Crystal record: Ta5Os (Cmmm)

Ta5Os was built from Ta5Ru (Cmmm) by replacing Ru by Os.

How was it computed?
Structure relaxed by r2SCAN in the program VASP. Also run on that structure: RPA@r2SCAN (VASP). Relaxed separately: PBEsol (GPAW) and the machine-learned potential MACE-MPA-0.

Computing times, on virtual CPUs of a shared Intel Xeon server
Method | k-points | One run
r2SCAN (VASP) | 9×9×12 | not given
r2SCAN (GPAW) | 9×9×12 | 5.8 min on 8 CPUs
PBEsol (GPAW) | 9×9×12 | 2.4 min on 8 CPUs
RPA@r2SCAN (VASP) | n/a | not given
MACE-MPA-0 | n/a | under 1 s on 1 CPU
One run is the wall time to compute the 6-atom cell from scratch, at fixed geometry with those k-points, plus any analysis of its bands, orbitals and charges, which differs between methods. The RPA's time for a cell covers about twenty starts of its program, on the primitive cell and several k-meshes, which count as one run.

The RPA's numerical error is about 5 meV per atom in a crystal with a clear gap and 15 in one without, or at times three times that, so it doesn't resolve smaller differences. The density of states is a broadened average over interpolated bands, and can be 20% or more from the value at the Fermi level itself.

Where are the atoms?
{"space_group": "Cmmm (No. 65)", "abc_angstrom": [4.644, 13.821, 3.223], "angles": [90, 90, 90], "sites": [["Os", "2c", 0, 0.5, 0.5], ["Ta", "2a", 0, 0, 0], ["Ta", "4i", 0, 0.338, 0], ["Ta", "4j", 0, 0.1673, 0.5]]}

What does the calculation predict?
Property | r2SCAN | PBEsol | RPA@r2SCAN | MACE-MPA-0
Formation energy (eV/atom) | −0.220 | −0.177 | −0.186 | −0.199
Volume per atom (Å³) | 17.24 | 16.90 | n/a | 17.37
Bulk modulus (GPa) | n/a | n/a | n/a | 266
Density of states at E_F (states/eV per atom) | 0.77 | 0.76 | n/a | n/a

It has no band gap in r2SCAN, and the states at the Fermi level are mainly Ta d.

What is known of its stability?
At 0 K, MACE-MPA-0 finds no imaginary vibration in a supercell of 24 atoms.